Relaxed structures: TaNbC2

Hydrostatic pressure was applied to TaNbC2. The atoms and the lattice relaxed at each pressure.

TaNbC2 (P-6), relaxed in PBE (GPAW):
{"group": "P-6", "cell": {"a": 5.299, "c": 6.022}, "sites": [["C", "3j", 0.0713, 0.3332, 0], ["C", "3k", 0.0729, 0.3332, 0.5], ["Nb", "1f", "2/3", "1/3", 0.5], ["Nb", "2g", 0, 0, 0.2501], ["Ta", "1e", "2/3", "1/3", 0], ["Ta", "2h", "1/3", "2/3", 0.2501]]}

TaNbC2 (P-6), at 2 GPa, relaxed in PBE (GPAW):
{"group": "P-6", "cell": {"a": 5.281, "c": 6.014}, "sites": [["C", "3j", 0.0722, 0.3331, 0], ["C", "3k", 0.0735, 0.3331, 0.5], ["Nb", "1f", "2/3", "1/3", 0.5], ["Nb", "2g", 0, 0, 0.2501], ["Ta", "1e", "2/3", "1/3", 0], ["Ta", "2h", "1/3", "2/3", 0.2501]]}

TaNbC2 (P-6), at 4 GPa, relaxed in PBE (GPAW):
{"group": "P-6", "cell": {"a": 5.264, "c": 6.007}, "sites": [["C", "3j", 0.073, 0.3331, 0], ["C", "3k", 0.0741, 0.3331, 0.5], ["Nb", "1f", "2/3", "1/3", 0.5], ["Nb", "2g", 0, 0, 0.2501], ["Ta", "1e", "2/3", "1/3", 0], ["Ta", "2h", "1/3", "2/3", 0.2501]]}

TaNbC2 (P-6), at 8 GPa, relaxed in PBE (GPAW):
{"group": "P-6", "cell": {"a": 5.231, "c": 5.992}, "sites": [["C", "3j", 0.0745, 0.333, 0], ["C", "3k", 0.0753, 0.3329, 0.5], ["Nb", "1f", "2/3", "1/3", 0.5], ["Nb", "2g", 0, 0, 0.2501], ["Ta", "1e", "2/3", "1/3", 0], ["Ta", "2h", "1/3", "2/3", 0.2501]]}
